Relaxed structures: Zn5SSe2Te2

In Zn5SSe2Te2, one Se atom in 6 (site 1 of 2) was replaced by P or As. All runs used one cell of 30 atoms, in which the atoms and the lattice relaxed.

Zn5SSe2Te2 (Cm), relaxed in r2SCAN:
{"group": "Cm", "cell": {"a": 13.568, "b": 4.104, "c": 10.03, "beta": 119.75}, "sites": [["S", "2a", 0.0054, 0, 0.7615], ["Se", "2a", 0.0911, 0.5, 0.1316], ["Se", "2a", 0.2964, 0.5, 0.9476], ["Te", "2a", 0.2067, 0, 0.5567], ["Te", "2a", 0.4006, 0, 0.3537], ["Zn", "2a", 0.103, 0.5, 0.383], ["Zn", "2a", 0.1934, 0, 0.8103], ["Zn", "2a", 0.2894, 0.5, 0.1876], ["Zn", "2a", 0.4207, 0, 0.6294], ["Zn", "2a", 0.4933, 0.5, 0.9886]]}

P substituting for Se (site 1 of 2) in Zn5SSe2Te2 (Cm), 1 in 6, relaxed in r2SCAN:
30
Lattice="-6.7903 -6.0513 -0.0071 -6.7903 6.0513 -0.0071 4.9293 0 -8.7494" pbc="T T T"
Se -1.257 -4.047 -7.606
Se -1.25 0 -7.588
Se -1.257 4.047 -7.606
Zn 1.208 0 -7.286
Zn -5.647 -2.022 -7.152
Zn -5.647 2.022 -7.152
Te -4.953 -4.058 -5.657
Te -4.953 4.058 -5.657
Te -4.938 0 -5.643
Zn -2.362 -4.028 -5.444
Zn -2.336 0 -5.414
Zn -2.362 4.028 -5.444
Te -1.807 -2.025 -3.854
Te -8.583 0 -3.882
Te -1.807 2.025 -3.854
Zn -6.046 -4.04 -3.238
Zn -6.037 0 -3.225
Zn -6.046 4.04 -3.238
S -5.533 -2.024 -2.084
S -12.331 0 -2.081
S -5.533 2.024 -2.084
Zn -10.032 0 -1.664
Zn -3.221 -1.895 -1.571
Zn -3.221 1.895 -1.571
Se -9.288 -2.027 -0.474
P -2.487 0 -0.471
Se -9.288 2.027 -0.474
Zn -6.825 -2.017 -0.104
Zn -0.195 0 -0.146
Zn -6.825 2.017 -0.104

P substituting for Se (site 1 of 2) in Zn5SSe2Te2 (Cm), 1 in 6, relaxed in PBEsol:
30
Lattice="-6.746 -6.0027 -0.0092 -6.746 6.0027 -0.0092 4.8942 0 -8.6921" pbc="T T T"
Se -1.248 -4.018 -7.561
Se -1.248 4.018 -7.561
Se -1.242 0 -7.539
Zn 1.197 0 -7.24
Zn -5.609 -2.008 -7.105
Zn -5.609 2.008 -7.105
Te -4.924 -4.031 -5.618
Te -4.906 0 -5.602
Te -4.924 4.031 -5.618
Zn -2.348 -3.995 -5.413
Zn -2.322 0 -5.379
Zn -2.348 3.995 -5.413
Te -8.529 0 -3.858
Te -1.8 -2.011 -3.826
Te -1.8 2.011 -3.826
Zn -6.011 -4.008 -3.219
Zn -6 0 -3.205
Zn -6.011 4.008 -3.219
S -5.499 -2.008 -2.073
S -12.252 0 -2.073
S -5.499 2.008 -2.073
Zn -9.969 0 -1.658
Zn -3.207 -1.883 -1.566
Zn -3.207 1.883 -1.566
Se -9.225 -2.013 -0.476
P -2.466 0 -0.472
Se -9.225 2.013 -0.476
Zn -6.781 -2.002 -0.107
Zn -0.186 0 -0.147
Zn -6.781 2.002 -0.107

As substituting for Se (site 1 of 2) in Zn5SSe2Te2 (Cm), 1 in 6, relaxed in r2SCAN:
30
Lattice="-6.8113 -6.0801 -0.0054 -6.8113 6.0801 -0.0054 4.9467 0 -8.7493" pbc="T T T"
Se -1.243 -4.056 -7.599
Se -1.279 0 -7.582
Se -1.243 4.056 -7.599
Zn 1.162 0 -7.225
Zn -5.653 -2.037 -7.138
Zn -5.653 2.037 -7.138
Te -4.962 -4.075 -5.651
Te -4.962 4.075 -5.651
Te -4.961 0 -5.641
Zn -2.363 -4.054 -5.44
Zn -2.361 0 -5.402
Zn -2.363 4.054 -5.44
Te -1.812 -2.037 -3.863
Te -8.603 0 -3.883
Te -1.812 2.037 -3.863
Zn -6.072 -4.064 -3.241
Zn -6.056 0 -3.227
Zn -6.072 4.064 -3.241
S -5.568 -2.04 -2.089
S -12.348 0 -2.093
S -5.568 2.04 -2.089
Zn -10.049 0 -1.668
Zn -3.255 -1.967 -1.604
Zn -3.255 1.967 -1.604
Se -9.315 -2.025 -0.467
As -2.484 0 -0.472
Se -9.315 2.025 -0.467
Zn -6.846 -2.03 -0.101
Zn -0.112 0 -0.135
Zn -6.846 2.03 -0.101

As substituting for Se (site 1 of 2) in Zn5SSe2Te2 (Cm), 1 in 6, relaxed in PBEsol:
30
Lattice="-6.7678 -6.038 -0.0084 -6.7678 6.038 -0.0084 4.9113 0 -8.6869" pbc="T T T"
Se -1.235 -4.029 -7.55
Se -1.274 0 -7.533
Se -1.235 4.029 -7.55
Zn 1.148 0 -7.171
Zn -5.616 -2.024 -7.085
Zn -5.616 2.024 -7.085
Te -4.933 -4.051 -5.611
Te -4.931 0 -5.6
Te -4.933 4.051 -5.611
Zn -2.349 -4.025 -5.404
Zn -2.347 0 -5.364
Zn -2.349 4.025 -5.404
Te -8.549 0 -3.86
Te -1.805 -2.023 -3.833
Te -1.805 2.023 -3.833
Zn -6.037 -4.037 -3.221
Zn -6.02 0 -3.205
Zn -6.037 4.037 -3.221
S -5.535 -2.026 -2.082
S -12.271 0 -2.087
S -5.535 2.026 -2.082
Zn -9.987 0 -1.663
Zn -3.243 -1.958 -1.598
Zn -3.243 1.958 -1.598
Se -9.254 -2.012 -0.47
As -2.463 0 -0.474
Se -9.254 2.012 -0.47
Zn -6.803 -2.017 -0.106
Zn -0.101 0 -0.133
Zn -6.803 2.017 -0.106
